Relaxed structures: Ca2LaInSi

Biaxial strain was applied to Ca2LaInSi in the (001) plane. Positive strain is tensile. Indices refer to the conventional cell of the ordered crystal (I4mm). The atoms and the rest of the lattice relaxed, so that the only stress is the imposed one.

Ca2LaInSi (I4mm), relaxed in rVV10 (Quantum ESPRESSO):
{"group": "I4mm", "cell": {"a": 4.657, "c": 13.629}, "sites": [["Ca", "4b", 0, 0.5, 0.2719], ["In", "2a", 0, 0, 0.6069], ["La", "2a", 0, 0, 0.9987], ["Si", "2a", 0, 0, 0.4133]]}

Ca2LaInSi (I4mm), -0.5% biaxial strain in the (001) plane, relaxed in r2SCAN (VASP):
{"group": "I4mm", "cell": {"a": 4.647, "c": 13.649}, "sites": [["Ca", "4b", 0, 0.5, 0.2715], ["In", "2a", 0, 0, 0.6059], ["La", "2a", 0, 0, 0.9991], ["Si", "2a", 0, 0, 0.4146]]}

Ca2LaInSi (I4mm), -0.5% biaxial strain in the (001) plane, relaxed in PBEsol (VASP):
{"group": "I4mm", "cell": {"a": 4.563, "c": 13.558}, "sites": [["Ca", "4b", 0, 0.5, 0.2717], ["In", "2a", 0, 0, 0.6064], ["La", "2a", 0, 0, 0.9977], ["Si", "2a", 0, 0, 0.4152]]}

Ca2LaInSi (I4mm), -1% biaxial strain in the (001) plane, relaxed in r2SCAN (VASP):
{"group": "I4mm", "cell": {"a": 4.624, "c": 13.687}, "sites": [["Ca", "4b", 0, 0.5, 0.2716], ["In", "2a", 0, 0, 0.6059], ["La", "2a", 0, 0, 0.9987], ["Si", "2a", 0, 0, 0.415]]}

Ca2LaInSi (I4mm), -1% biaxial strain in the (001) plane, relaxed in PBEsol (VASP):
{"group": "I4mm", "cell": {"a": 4.54, "c": 13.598}, "sites": [["Ca", "4b", 0, 0.5, 0.2718], ["In", "2a", 0, 0, 0.6064], ["La", "2a", 0, 0, 0.9972], ["Si", "2a", 0, 0, 0.4156]]}

Ca2LaInSi (I4mm), -1.5% biaxial strain in the (001) plane, relaxed in r2SCAN (VASP):
{"group": "I4mm", "cell": {"a": 4.601, "c": 13.724}, "sites": [["Ca", "4b", 0, 0.5, 0.2716], ["In", "2a", 0, 0, 0.6059], ["La", "2a", 0, 0, 0.9982], ["Si", "2a", 0, 0, 0.4153]]}

Ca2LaInSi (I4mm), -1.5% biaxial strain in the (001) plane, relaxed in PBEsol (VASP):
{"group": "I4mm", "cell": {"a": 4.517, "c": 13.638}, "sites": [["Ca", "4b", 0, 0.5, 0.2718], ["In", "2a", 0, 0, 0.6064], ["La", "2a", 0, 0, 0.9968], ["Si", "2a", 0, 0, 0.4159]]}

Ca2LaInSi (I4mm), -1.5% biaxial strain in the (001) plane, relaxed in rVV10 (Quantum ESPRESSO):
{"group": "I4mm", "cell": {"a": 4.587, "c": 13.758}, "sites": [["Ca", "4b", 0, 0.5, 0.2721], ["In", "2a", 0, 0, 0.6069], ["La", "2a", 0, 0, 0.9971], ["Si", "2a", 0, 0, 0.4145]]}

Ca2LaInSi (I4mm), -1.5% biaxial strain in the (001) plane, other dimensions held, relaxed in r2SCAN (VASP):
{"group": "I4mm", "cell": {"a": 4.601, "c": 13.611}, "sites": [["Ca", "4b", 0, 0.5, 0.2714], ["In", "2a", 0, 0, 0.6062], ["La", "2a", 0, 0, 0.9986], ["Si", "2a", 0, 0, 0.415]]}

Ca2LaInSi (I4mm), -1.5% biaxial strain in the (001) plane, other dimensions held, relaxed in PBEsol (VASP):
{"group": "I4mm", "cell": {"a": 4.517, "c": 13.518}, "sites": [["Ca", "4b", 0, 0.5, 0.2716], ["In", "2a", 0, 0, 0.6066], ["La", "2a", 0, 0, 0.9974], ["Si", "2a", 0, 0, 0.4156]]}
